Crystal record: WZrS2Te2 (P3m1)

This crystal was built from WMoS2Te2 (P3m1; itself made from MoTe2 by substitution) by replacing Mo by Zr.

Structure relaxed by rVV10 in our DFT code. Also run on that structure: r2SCAN+rVV10 (VASP).

Computing times, on virtual CPUs of a shared Intel Xeon (Granite Rapids) server
Method | k-points | One run
rVV10 (our DFT code) | 14×14×3 | 2.4 min on 1 CPU
r2SCAN+rVV10 (VASP) | 14×14×3 | not given
HSE06 (our DFT code) | 8×8×2 | 2.7 min on 2 CPUs
One run is the wall time to compute the 6-atom cell from scratch, at fixed geometry with those k-points, plus any analysis of its bands, orbitals and charges, which differs between methods.

The density of states is a broadened average over interpolated bands, and can be 20% or more from the value at the Fermi level itself. The formation energy's elemental references include the S8 molecule. The geometry comes from the rVV10 functional, which tends to make lattice constants too large, by up to about 3%.

The crystal is trigonal (P3m1). Its primitive cell in extended XYZ format, in Å:
6
Lattice="3.5721 0 0 -1.7861 3.0936 0 0 0 13.3122" pbc="T T T"
S 1.786 1.031 1.42
S 0 2.062 11.781
Zr 0 2.062 2.893
Te 0 2.062 8.486
Te 1.786 1.031 4.997
W 1.786 1.031 10.36

Formation energy (eV/atom): rVV10 gives −0.687
Volume per atom (Å³): rVV10 gives 24.52
Density of states at E_F (states/eV per atom): rVV10 gives 0.43, r2SCAN+rVV10 gives 0.32

It has no band gap in rVV10.